Orthorhombic Lu2Co3NiSi4 from first principles

This crystal was built from YbNi2Si2 (I4/mmm) by replacing 75% of the Ni by Co in an ordered pattern, then replacing Yb by Lu.

How was it computed?
PBEsol: plane-wave DFT (our DFT code), gave the structure
HSE06: hybrid DFT (our DFT code), at the PBEsol geometry
PET-OMat-S: machine-learned potential, relaxed for itself
r2SCAN: meta-GGA DFT (VASP), at the PBEsol geometry

Computing times, on virtual CPUs of a shared AMD EPYC server
Method | k-points | One run
PBEsol (our DFT code) | 6×7×7 | 55 s on 1 CPU
r2SCAN (VASP) | 6×7×7 | not given
HSE06 (our DFT code) | 6×7×7 | 5.4 min on 8 CPUs
HSEsol (our DFT code) | 6×7×7 | 5.1 min on 8 CPUs
PET-OMat-S | n/a | under 1 s on 1 CPU
One run is the wall time to compute the 10-atom cell from scratch, at fixed geometry with those k-points, plus any analysis of its bands, orbitals and charges, which differs between methods.

The properties listed below are for a state with no moment on Co or Ni. HSE06 tends to make a metal's bands too wide and its moments too large, so a GGA is often nearer to measurement. The density of states is a broadened average over interpolated bands, and can be 20% or more from the value at the Fermi level itself.

Where are the atoms?
The crystal is orthorhombic (C222). Its primitive cell in POSCAR format:
Lu2Co3NiSi4
1.0
-3.7954 3.7954 0
-3.7959 -3.7959 0
-1.898 -1.898 4.7935
Si Co Ni Lu
4 3 1 2
Direct
0.9979 0.6231 0.7498
0.5021 0.1271 0.7498
0.5021 0.8729 0.2502
0.9979 0.3769 0.2502
0.75 0 0.5
0.25 0.5 0.5
0.75 0.5 0.5
0.25 0 0.5
0.9993 0 0
0.5007 0.5 0

What does the calculation predict?
Property | Method and value
Formation energy (eV/atom) | PBEsol gives −0.874, PET-OMat-S gives −0.813
Volume per atom (Å³) | PBEsol gives 13.81, PET-OMat-S gives 14.29
Bulk modulus (GPa) | PET-OMat-S gives 146
Density of states at E_F (states/eV per atom) | PBEsol gives 0.63, HSE06 gives 0.38, r2SCAN gives 0.56

It has no band gap in PBEsol. It has none in HSE06 or HSEsol either.

What is known of its stability?
At 0 K, PET-OMat-S finds no imaginary vibration in a supercell of 80 atoms.